Computed properties of In2BiSbSe2S2 (Cm)

This crystal was built from Tl2BiSbS4 (C2/m; itself made from TlBiSe2 by substitution) by replacing Tl by In, then making a 1 + 1 superlattice of S and Se (100) planes ({0001} on the underlying hexagonal axes).

How was it computed?
GPAW relaxed the cell in PBEsol, with GPAW's PBE PAW data sets, plane waves to 550 eV, Gaussian smearing of 0.02 eV. A copy was also relaxed with the machine-learned potential PET-OMat-S.

Computing times, on virtual CPUs of a shared server
Method | k-points | One run
PBEsol (GPAW) | 6×4×6 | 3.7 min on 2 CPUs
PET-OMat-S | n/a | under 1 s on 1 CPU
One run is the wall time to compute the 8-atom cell from scratch, at fixed geometry with those k-points, plus any analysis of its bands, orbitals and charges, which differs between methods.

The formation energy's elemental references include the S8 molecule.

Where are the atoms?
The crystal is monoclinic (Cm). Its primitive cell in POSCAR format:
In2BiSbSe2S2
1.0
4.1136 0 0
0 7.1248 0.0016
2.0568 1.1845 6.8951
Se S Sb In Bi
2 2 1 2 1
Direct
0.8851 0.622 0.2297
0.3825 0.1339 0.2349
0.6203 0.8665 0.7594
0.1183 0.379 0.7635
0.5047 0.5016 0.9907
0.2452 0.7476 0.5097
0.7395 0.2479 0.521
0.0045 0.0015 0.991

In has 3 S at 2.91 to 2.94 and 3 Se at 3.07 to 3.08 Å; Bi has 3 S at 2.88 and 3 Se at 2.93 Å; Sb has 3 S at 2.82 to 2.83 and 3 Se at 2.87 to 2.88 Å.

What does the calculation predict?
Property | PBEsol | PET-OMat-S
Formation energy (eV/atom) | −0.336 | −0.327
Volume per atom (Å³) | 25.26 | 27.60
Bulk modulus (GPa) | n/a | 38

It has no band gap in PBEsol.

What is known of its stability?
At 0 K, PET-OMat-S finds no imaginary vibration in a supercell of 16 atoms.